Relaxed structures: AlSiO3

Biaxial strain was applied to AlSiO3 in the (0001) plane. Positive strain is tensile. Indices refer to the conventional cell of the ordered crystal (P-31m). The atoms and the rest of the lattice relaxed, so that the only stress is the imposed one.

AlSiO3 (P-31m), relaxed in r2SCAN-L (VASP):
{"group": "P-31m", "cell": {"a": 4.714, "c": 5.568}, "sites": [["Al", "2c", "1/3", "2/3", 0], ["O", "6k", 0, 0.3307, 0.1876], ["Si", "2e", 0, 0, 0.2928]]}

AlSiO3 (P-31m), relaxed in vdW-DF2 (SIESTA):
{"group": "P-31m", "cell": {"a": 4.843, "c": 5.649}, "sites": [["Al", "2c", "1/3", "2/3", 0], ["O", "6k", 0, 0.3301, 0.1885], ["Si", "2e", 0, 0, 0.2937]]}

AlSiO3 (P-31m), +0.5% biaxial strain in the (0001) plane, relaxed in HSE06 (VASP):
{"group": "P-31m", "cell": {"a": 4.733, "c": 5.569}, "sites": [["Al", "2c", "1/3", "2/3", 0], ["O", "6k", 0, 0.3291, 0.1868], ["Si", "2e", 0, 0, 0.2911]]}

AlSiO3 (P-31m), +0.5% biaxial strain in the (0001) plane, relaxed in PBEsol (VASP):
{"group": "P-31m", "cell": {"a": 4.754, "c": 5.571}, "sites": [["Al", "2c", "1/3", "2/3", 0], ["O", "6k", 0, 0.3306, 0.1875], ["Si", "2e", 0, 0, 0.2911]]}

AlSiO3 (P-31m), +0.5% biaxial strain in the (0001) plane, relaxed in r2SCAN (VASP):
{"group": "P-31m", "cell": {"a": 4.735, "c": 5.566}, "sites": [["Al", "2c", "1/3", "2/3", 0], ["O", "6k", 0, 0.3296, 0.1868], ["Si", "2e", 0, 0, 0.2917]]}

AlSiO3 (P-31m), +0.5% biaxial strain in the (0001) plane, relaxed in r2SCAN-L (VASP):
{"group": "P-31m", "cell": {"a": 4.738, "c": 5.552}, "sites": [["Al", "2c", "1/3", "2/3", 0], ["O", "6k", 0, 0.3301, 0.1875], ["Si", "2e", 0, 0, 0.2922]]}

AlSiO3 (P-31m), +0.5% biaxial strain in the (0001) plane, relaxed in vdW-DF2 (SIESTA):
{"group": "P-31m", "cell": {"a": 4.868, "c": 5.633}, "sites": [["Al", "2c", "1/3", "2/3", 0], ["O", "6k", 0, 0.3295, 0.1885], ["Si", "2e", 0, 0, 0.2931]]}

AlSiO3 (P-31m), +1% biaxial strain in the (0001) plane, relaxed in HSE06 (VASP):
{"group": "P-31m", "cell": {"a": 4.757, "c": 5.553}, "sites": [["Al", "2c", "1/3", "2/3", 0], ["O", "6k", 0, 0.3285, 0.1866], ["Si", "2e", 0, 0, 0.2905]]}

AlSiO3 (P-31m), +1% biaxial strain in the (0001) plane, relaxed in PBEsol (VASP):
{"group": "P-31m", "cell": {"a": 4.777, "c": 5.554}, "sites": [["Al", "2c", "1/3", "2/3", 0], ["O", "6k", 0, 0.33, 0.1874], ["Si", "2e", 0, 0, 0.2905]]}

AlSiO3 (P-31m), +1% biaxial strain in the (0001) plane, relaxed in r2SCAN (VASP):
{"group": "P-31m", "cell": {"a": 4.758, "c": 5.55}, "sites": [["Al", "2c", "1/3", "2/3", 0], ["O", "6k", 0, 0.329, 0.1867], ["Si", "2e", 0, 0, 0.2911]]}

AlSiO3 (P-31m), +1% biaxial strain in the (0001) plane, relaxed in r2SCAN-L (VASP):
{"group": "P-31m", "cell": {"a": 4.761, "c": 5.536}, "sites": [["Al", "2c", "1/3", "2/3", 0], ["O", "6k", 0, 0.3295, 0.1874], ["Si", "2e", 0, 0, 0.2916]]}

AlSiO3 (P-31m), +1% biaxial strain in the (0001) plane, relaxed in vdW-DF2 (SIESTA):
{"group": "P-31m", "cell": {"a": 4.892, "c": 5.617}, "sites": [["Al", "2c", "1/3", "2/3", 0], ["O", "6k", 0, 0.329, 0.1884], ["Si", "2e", 0, 0, 0.2925]]}

AlSiO3 (P-31m), +1.5% biaxial strain in the (0001) plane, relaxed in HSE06 (VASP):
{"group": "P-31m", "cell": {"a": 4.78, "c": 5.536}, "sites": [["Al", "2c", "1/3", "2/3", 0], ["O", "6k", 0, 0.328, 0.1865], ["Si", "2e", 0, 0, 0.2899]]}

AlSiO3 (P-31m), +1.5% biaxial strain in the (0001) plane, relaxed in PBEsol (VASP):
{"group": "P-31m", "cell": {"a": 4.801, "c": 5.537}, "sites": [["Al", "2c", "1/3", "2/3", 0], ["O", "6k", 0, 0.3294, 0.1873], ["Si", "2e", 0, 0, 0.2899]]}

AlSiO3 (P-31m), +1.5% biaxial strain in the (0001) plane, relaxed in r2SCAN (VASP):
{"group": "P-31m", "cell": {"a": 4.782, "c": 5.534}, "sites": [["Al", "2c", "1/3", "2/3", 0], ["O", "6k", 0, 0.3284, 0.1866], ["Si", "2e", 0, 0, 0.2906]]}

AlSiO3 (P-31m), +1.5% biaxial strain in the (0001) plane, relaxed in r2SCAN-L (VASP):
{"group": "P-31m", "cell": {"a": 4.785, "c": 5.52}, "sites": [["Al", "2c", "1/3", "2/3", 0], ["O", "6k", 0, 0.329, 0.1873], ["Si", "2e", 0, 0, 0.291]]}

AlSiO3 (P-31m), +1.5% biaxial strain in the (0001) plane, relaxed in vdW-DF2 (SIESTA):
{"group": "P-31m", "cell": {"a": 4.916, "c": 5.602}, "sites": [["Al", "2c", "1/3", "2/3", 0], ["O", "6k", 0, 0.3284, 0.1884], ["Si", "2e", 0, 0, 0.292]]}

AlSiO3 (P-31m), +1.5% biaxial strain in the (0001) plane, other dimensions held, relaxed in HSE06 (VASP):
{"group": "P-31m", "cell": {"a": 4.78, "c": 5.586}, "sites": [["Al", "2c", "1/3", "2/3", 0], ["O", "6k", 0, 0.3276, 0.1856], ["Si", "2e", 0, 0, 0.2897]]}

AlSiO3 (P-31m), +1.5% biaxial strain in the (0001) plane, other dimensions held, relaxed in PBEsol (VASP):
{"group": "P-31m", "cell": {"a": 4.801, "c": 5.588}, "sites": [["Al", "2c", "1/3", "2/3", 0], ["O", "6k", 0, 0.3291, 0.1863], ["Si", "2e", 0, 0, 0.2897]]}

AlSiO3 (P-31m), +1.5% biaxial strain in the (0001) plane, other dimensions held, relaxed in r2SCAN (VASP):
{"group": "P-31m", "cell": {"a": 4.782, "c": 5.582}, "sites": [["Al", "2c", "1/3", "2/3", 0], ["O", "6k", 0, 0.3281, 0.1857], ["Si", "2e", 0, 0, 0.2904]]}

AlSiO3 (P-31m), +1.5% biaxial strain in the (0001) plane, other dimensions held, relaxed in r2SCAN-L (VASP):
{"group": "P-31m", "cell": {"a": 4.785, "c": 5.569}, "sites": [["Al", "2c", "1/3", "2/3", 0], ["O", "6k", 0, 0.3286, 0.1864], ["Si", "2e", 0, 0, 0.2908]]}

AlSiO3 (P-31m), +1.5% biaxial strain in the (0001) plane, other dimensions held, relaxed in vdW-DF2 (SIESTA):
{"group": "P-31m", "cell": {"a": 4.916, "c": 5.649}, "sites": [["Al", "2c", "1/3", "2/3", 0], ["O", "6k", 0, 0.3282, 0.1874], ["Si", "2e", 0, 0, 0.2919]]}
